Relaxed structures: In2Al3SbAs4

One point defect at a time was put into In2Al3SbAs4: Al vacancy (site 1 of 3); Sb-on-Al antisite (site 1 of 3). The perfect cell has 30 atoms. Its lattice was held, and the atoms relaxed.

In2Al3SbAs4 (P1), relaxed in PBE (VASP):
30
Lattice="-1.6345 4.233 5.739 1.6345 8.4659 -5.739 -11.0798 -2.1165 -0.0133" pbc="T T T"
In -5.143 6.35 -4.507
Al -1.244 6.349 -3.434
As -5.6 4.234 -2.986
As -5.6 8.467 -2.986
In -8.223 4.233 -2.472
In -8.223 8.466 -2.472
As -1.685 4.233 -2.094
As -1.685 8.466 -2.094
Al -3.992 4.234 -1.1
Al -3.992 8.467 -1.1
Sb -8.779 2.116 -0.762
Sb -8.779 6.349 -0.762
Al -0.27 -0.001 -0.032
Al -0.27 4.232 -0.032
Al -0.27 8.465 -0.032
As -4.296 2.118 0.248
As -4.296 6.351 0.248
As -4.296 10.584 0.248
In -6.778 2.117 1.232
In -6.778 6.35 1.232
As -0.592 2.115 1.305
As -0.592 6.348 1.305
As -0.592 10.581 1.305
Al -2.878 2.116 2.305
Al -2.878 6.349 2.305
As -7.234 4.234 2.753
In -9.858 4.233 3.267
As -3.319 4.233 3.645
Al -5.627 4.234 4.639
Sb -10.414 2.116 4.977

A neutral Al vacancy (site 1 of 3) in In2Al3SbAs4 (P1), 30-atom cell, relaxed in PBE (VASP):
29
Lattice="-1.6345 4.233 5.739 1.6345 8.4659 -5.739 -11.0798 -2.1165 -0.0133" pbc="T T T"
In -5.331 6.334 -4.859
Al -1.25 6.359 -3.471
As -5.538 4.295 -3.066
As -5.568 8.39 -3.046
In -8.123 4.213 -2.4
In -8.045 9.143 -2.218
As -1.6 4.222 -2.141
As -1.601 8.455 -2.094
Al -3.924 4.258 -1.163
Al -3.932 8.45 -1.165
Sb -8.665 6.595 -0.88
Sb -8.672 1.876 -0.823
Al -0.18 4.223 -0.074
Al -0.124 8.455 -0.05
As -4.204 2.127 0.186
As -4.258 6.342 0.222
As -4.284 10.568 0.197
In -6.671 2.055 1.222
In -6.774 6.352 1.224
As -0.44 6.318 1.301
As -0.537 10.532 1.363
As -0.456 2.226 1.46
Al -2.767 6.359 2.224
Al -2.807 2.09 2.27
As -7.141 4.191 2.721
In -9.745 3.709 3.363
As -3.238 4.242 3.602
Al -5.545 4.211 4.621
Sb -12.494 2.146 5.649

A neutral Sb-on-Al antisite (site 1 of 3) in In2Al3SbAs4 (P1), 30-atom cell, relaxed in PBE (VASP):
30
Lattice="-1.6345 4.233 5.739 1.6345 8.4659 -5.739 -11.0798 -2.1165 -0.0133" pbc="T T T"
In -5.062 6.366 -4.432
Al -1.233 6.312 -3.409
As -5.561 4.211 -2.992
As -5.568 8.489 -2.961
In -8.144 4.184 -2.399
In -8.166 8.495 -2.396
As -1.701 4.21 -2.092
As -1.655 8.468 -2.12
Al -3.987 4.215 -1.092
Al -3.957 8.484 -1.111
Sb -8.78 6.34 -0.775
Sb -8.776 2.078 -0.725
Sb -0.37 0.003 0.023
Al -0.27 4.289 -0.048
Al -0.265 8.405 -0.049
As -4.3 2.083 0.215
As -4.31 6.369 0.187
As -4.245 10.591 0.247
In -6.762 2.104 1.228
In -6.77 6.34 1.203
As -0.639 6.346 1.273
As -0.58 2.393 1.486
As -0.558 10.313 1.474
Al -2.928 6.377 2.231
Al -2.905 2.121 2.266
As -7.284 4.227 2.711
In -9.9 4.27 3.2
As -3.519 4.248 3.398
Al -5.699 4.228 4.595
Sb -10.289 2.181 5.01
